Relaxed structures: Fe6CoPtNi4

One point defect at a time was put into Fe6CoPtNi4: Ni-on-Fe antisite (site 2 of 6); Fe vacancy (site 3 of 6); Fe vacancy (site 6 of 6). The perfect cell has 36 atoms. Its lattice was held, and the atoms relaxed.

Fe6CoPtNi4 (Cm), spin-polarized, relaxed in r2SCAN:
{"group": "Cm", "cell": {"a": 10.835, "b": 3.645, "c": 7.966, "beta": 116.92}, "sites": [["Co", "2a", 0.0881, 0, 0.7501], ["Fe", "2a", 0.0013, 0.5, 0.4945], ["Fe", "2a", 0.0039, 0, 0.0094], ["Fe", "2a", 0.1614, 0, 0.4958], ["Fe", "2a", 0.1714, 0.5, 0.0053], ["Fe", "2a", 0.3306, 0.5, 0.4905], ["Fe", "2a", 0.3308, 0, 0.0043], ["Ni", "2a", 0.0831, 0.5, 0.2493], ["Ni", "2a", 0.2473, 0.5, 0.7502], ["Ni", "2a", 0.2506, 0, 0.2519], ["Ni", "2a", 0.4163, 0.5, 0.2488], ["Pt", "2a", 0.4152, 0, 0.7498]]}

Fe6CoPtNi4 (Cm), spin-polarized, relaxed in PBEsol:
{"group": "Cm", "cell": {"a": 10.65, "b": 3.558, "c": 7.958, "beta": 116.49}, "sites": [["Co", "2a", 0.0883, 0, 0.75], ["Fe", "2a", 0.0014, 0.5, 0.4947], ["Fe", "2a", 0.0039, 0, 0.0094], ["Fe", "2a", 0.1616, 0, 0.4955], ["Fe", "2a", 0.1713, 0.5, 0.0051], ["Fe", "2a", 0.3305, 0.5, 0.4905], ["Fe", "2a", 0.3312, 0, 0.0046], ["Ni", "2a", 0.0832, 0.5, 0.2497], ["Ni", "2a", 0.2456, 0.5, 0.7502], ["Ni", "2a", 0.2504, 0, 0.2511], ["Ni", "2a", 0.4165, 0.5, 0.2491], ["Pt", "2a", 0.4161, 0, 0.7499]]}

A neutral Ni-on-Fe antisite (site 2 of 6) in Fe6CoPtNi4 (Cm), 36-atom cell, spin-polarized, relaxed in r2SCAN:
36
Lattice="5.4174 -5.4673 0.0018 -5.4174 -5.4673 -0.0018 3.6091 0 -7.1016" pbc="T T T"
Fe 7.183 -7.287 -7.067
Fe 0.069 -7.239 -7.082
Ni 1.785 -5.467 -7.062
Fe 5.445 -5.467 -7.068
Fe 0.069 -3.696 -7.082
Fe 7.183 -3.648 -7.067
Fe 3.585 -7.263 -7.039
Fe -1.813 -5.467 -7.034
Fe 3.585 -3.672 -7.039
Ni 3.618 -9.107 -5.361
Ni 3.618 -1.827 -5.361
Ni 1.808 -7.274 -5.339
Ni 5.405 -7.3 -5.338
Ni 0.021 -5.467 -5.331
Ni 3.596 -5.467 -5.32
Ni 7.214 -5.467 -5.333
Ni 1.808 -3.66 -5.339
Ni 5.405 -3.635 -5.338
Fe 1.841 -9.117 -3.591
Fe 0.006 -7.289 -3.619
Fe 3.56 -7.314 -3.566
Fe -1.827 -5.467 -3.623
Fe 5.394 -5.467 -3.634
Fe 0.006 -3.646 -3.619
Fe 3.56 -3.62 -3.566
Fe 1.841 -1.818 -3.591
Fe 1.829 -5.467 -3.545
Pt -0.016 -9.117 -1.771
Ni -1.836 -7.26 -1.75
Co -3.547 -5.467 -1.764
Pt -0.037 -5.467 -1.768
Ni 3.584 -5.467 -1.776
Ni -1.836 -3.674 -1.75
Pt -0.016 -1.818 -1.771
Co 1.85 -7.299 -1.741
Co 1.85 -3.635 -1.741

A neutral Ni-on-Fe antisite (site 2 of 6) in Fe6CoPtNi4 (Cm), 36-atom cell, spin-polarized, relaxed in PBEsol:
36
Lattice="5.3251 -5.3366 0.0002 -5.3251 -5.3366 -0.0002 3.5498 0 -7.122" pbc="T T T"
Fe 0.051 -7.093 -7.088
Fe 3.54 -7.099 -7.057
Fe 7.06 -7.11 -7.089
Fe -1.782 -5.337 -7.052
Ni 1.751 -5.337 -7.084
Fe 5.356 -5.337 -7.09
Fe 0.051 -3.58 -7.088
Fe 3.54 -3.574 -7.057
Fe 7.06 -3.563 -7.089
Ni 3.551 -8.891 -5.354
Ni 3.551 -1.782 -5.354
Ni 1.778 -7.105 -5.349
Ni 5.32 -7.12 -5.344
Ni 0.011 -5.337 -5.34
Ni 3.545 -5.337 -5.336
Ni 7.095 -5.337 -5.348
Ni 1.778 -3.568 -5.349
Ni 5.32 -3.554 -5.344
Fe 1.806 -8.897 -3.603
Fe 0.007 -7.118 -3.631
Fe 3.509 -7.126 -3.581
Fe -1.805 -5.337 -3.622
Fe 1.804 -5.337 -3.577
Fe 5.321 -5.337 -3.633
Fe 0.007 -3.555 -3.631
Fe 3.509 -3.547 -3.581
Fe 1.806 -1.776 -3.603
Pt -0.004 -8.896 -1.778
Ni -1.825 -7.104 -1.775
Co 1.827 -7.117 -1.77
Co -3.481 -5.337 -1.766
Pt -0.014 -5.337 -1.783
Ni 3.504 -5.337 -1.78
Ni -1.825 -3.569 -1.775
Co 1.827 -3.557 -1.77
Pt -0.004 -1.777 -1.778

A neutral Fe vacancy (site 3 of 6) in Fe6CoPtNi4 (Cm), 36-atom cell, spin-polarized, relaxed in r2SCAN:
35
Lattice="5.4174 -5.4673 0.0018 -5.4174 -5.4673 -0.0018 3.6091 0 -7.1016" pbc="T T T"
Fe 0.02 -7.285 -7.064
Fe 1.794 -5.467 -7.094
Fe 0.02 -3.649 -7.064
Fe 3.627 -7.297 -7.029
Fe -1.82 -5.467 -7.041
Fe 5.437 -5.467 -7.019
Fe 3.627 -3.638 -7.029
Fe 7.174 -3.625 -7.047
Fe 1.756 -1.842 -7.049
Ni 3.618 -9.102 -5.297
Ni 1.802 -7.271 -5.33
Ni 5.408 -7.302 -5.276
Ni -0.003 -5.467 -5.322
Ni 3.597 -5.467 -5.319
Ni 7.227 -5.467 -5.329
Ni 1.802 -3.663 -5.33
Ni 5.408 -3.632 -5.276
Ni 3.618 -1.833 -5.297
Fe 1.843 -9.112 -3.589
Fe 0.061 -7.234 -3.636
Fe 3.513 -7.21 -3.601
Fe -1.86 -5.467 -3.569
Fe 5.442 -5.467 -3.613
Fe 0.061 -3.7 -3.636
Fe 3.513 -3.724 -3.601
Fe 1.843 -1.823 -3.589
Pt -0.021 -9.089 -1.802
Ni -1.848 -7.31 -1.801
Co 1.868 -7.231 -1.807
Pt 0.021 -5.467 -1.806
Ni 3.559 -5.467 -1.78
Co 1.868 -3.703 -1.807
Ni -1.848 -3.624 -1.801
Pt -0.021 -1.846 -1.802
Co -3.572 -5.467 -1.75

A neutral Fe vacancy (site 3 of 6) in Fe6CoPtNi4 (Cm), 36-atom cell, spin-polarized, relaxed in PBEsol:
35
Lattice="5.3251 -5.3366 0.0002 -5.3251 -5.3366 -0.0002 3.5498 0 -7.122" pbc="T T T"
Fe 1.736 -8.875 -7.06
Fe 0.026 -7.1 -7.104
Fe 3.566 -7.124 -7.057
Fe -1.78 -5.337 -7.052
Fe 1.773 -5.337 -7.121
Fe 5.347 -5.337 -7.051
Fe 0.026 -3.573 -7.104
Fe 3.566 -3.549 -7.057
Fe 1.736 -1.798 -7.06
Ni 1.774 -7.098 -5.356
Ni 3.532 -5.337 -5.352
Ni 1.774 -3.575 -5.356
Ni 3.559 -8.884 -5.318
Ni 5.313 -7.125 -5.313
Ni 0.014 -5.337 -5.344
Ni 7.104 -5.337 -5.337
Ni 5.313 -3.548 -5.313
Ni 3.559 -1.789 -5.318
Fe 1.809 -8.899 -3.597
Fe 0.066 -7.082 -3.635
Fe 3.431 -7.039 -3.591
Fe -1.791 -5.337 -3.594
Fe 5.316 -5.337 -3.634
Fe 0.066 -3.592 -3.635
Fe 3.431 -3.634 -3.591
Fe 1.809 -1.774 -3.597
Pt -0.026 -8.897 -1.801
Ni -1.81 -7.111 -1.801
Co 1.835 -7.122 -1.757
Co -3.501 -5.337 -1.8
Pt 0.057 -5.337 -1.814
Ni 3.457 -5.337 -1.767
Ni -1.81 -3.563 -1.801
Co 1.835 -3.551 -1.757
Pt -0.026 -1.776 -1.801

A neutral Fe vacancy (site 6 of 6) in Fe6CoPtNi4 (Cm), 36-atom cell, spin-polarized, relaxed in r2SCAN:
35
Lattice="5.4174 -5.4673 0.0018 -5.4174 -5.4673 -0.0018 3.6091 0 -7.1016" pbc="T T T"
Fe 0.046 -7.294 -7.053
Fe 7.159 -7.3 -7.096
Fe 0.046 -3.641 -7.053
Fe 7.159 -3.634 -7.096
Fe 3.61 -7.295 -7.024
Fe -1.789 -5.467 -7.017
Fe 1.78 -5.467 -7.008
Fe 3.61 -3.639 -7.024
Ni 7.226 -5.467 -5.366
Ni 3.608 -9.11 -5.343
Ni 1.791 -7.312 -5.264
Ni 5.428 -7.284 -5.292
Ni -0.017 -5.467 -5.276
Ni 3.605 -5.467 -5.311
Ni 5.428 -3.65 -5.292
Ni 1.791 -3.623 -5.264
Ni 3.608 -1.825 -5.343
Fe 1.936 -9.217 -3.593
Fe -0.083 -7.27 -3.62
Fe 3.59 -7.279 -3.574
Fe 1.83 -5.467 -3.561
Fe 5.427 -5.467 -3.626
Fe -0.083 -3.665 -3.62
Fe 3.59 -3.655 -3.574
Fe 1.936 -1.718 -3.593
Pt 0.023 -9.141 -1.79
Ni -1.844 -7.316 -1.763
Co 1.822 -7.284 -1.843
Co -3.454 -5.467 -1.802
Pt -0.126 -5.467 -1.838
Ni 3.59 -5.467 -1.768
Co 1.822 -3.651 -1.843
Ni -1.844 -3.619 -1.763
Pt 0.023 -1.794 -1.79
Fe 1.78 -5.467 -0.019

A neutral Fe vacancy (site 6 of 6) in Fe6CoPtNi4 (Cm), 36-atom cell, spin-polarized, relaxed in PBEsol:
35
Lattice="5.3251 -5.3366 0.0002 -5.3251 -5.3366 -0.0002 3.5498 0 -7.122" pbc="T T T"
Fe 0.034 -7.121 -7.079
Fe 7.054 -7.111 -7.11
Fe -1.759 -5.337 -7.062
Fe 1.741 -5.337 -7.053
Fe 5.326 -5.337 -7.111
Fe 0.034 -3.552 -7.079
Fe 7.054 -3.562 -7.11
Fe 3.555 -7.132 -7.036
Fe 3.555 -3.541 -7.036
Ni 3.55 -8.907 -5.355
Ni 7.114 -5.337 -5.363
Ni 3.55 -1.766 -5.355
Ni 1.767 -7.134 -5.316
Ni 5.334 -7.116 -5.316
Ni -0.012 -5.337 -5.33
Ni 3.544 -5.337 -5.334
Ni 5.334 -3.557 -5.316
Ni 1.767 -3.539 -5.316
Fe 1.89 -8.983 -3.594
Fe -0.063 -7.076 -3.629
Fe 3.514 -7.115 -3.591
Fe 1.79 -5.337 -3.592
Fe 5.333 -5.337 -3.638
Fe -0.063 -3.597 -3.629
Fe 3.514 -3.558 -3.591
Fe 1.89 -1.691 -3.594
Pt 0.018 -8.905 -1.8
Ni -1.826 -7.142 -1.752
Co 1.809 -7.108 -1.815
Co -3.419 -5.337 -1.793
Pt -0.073 -5.337 -1.798
Ni 3.505 -5.337 -1.792
Co 1.809 -3.565 -1.815
Ni -1.826 -3.531 -1.752
Pt 0.018 -1.768 -1.8
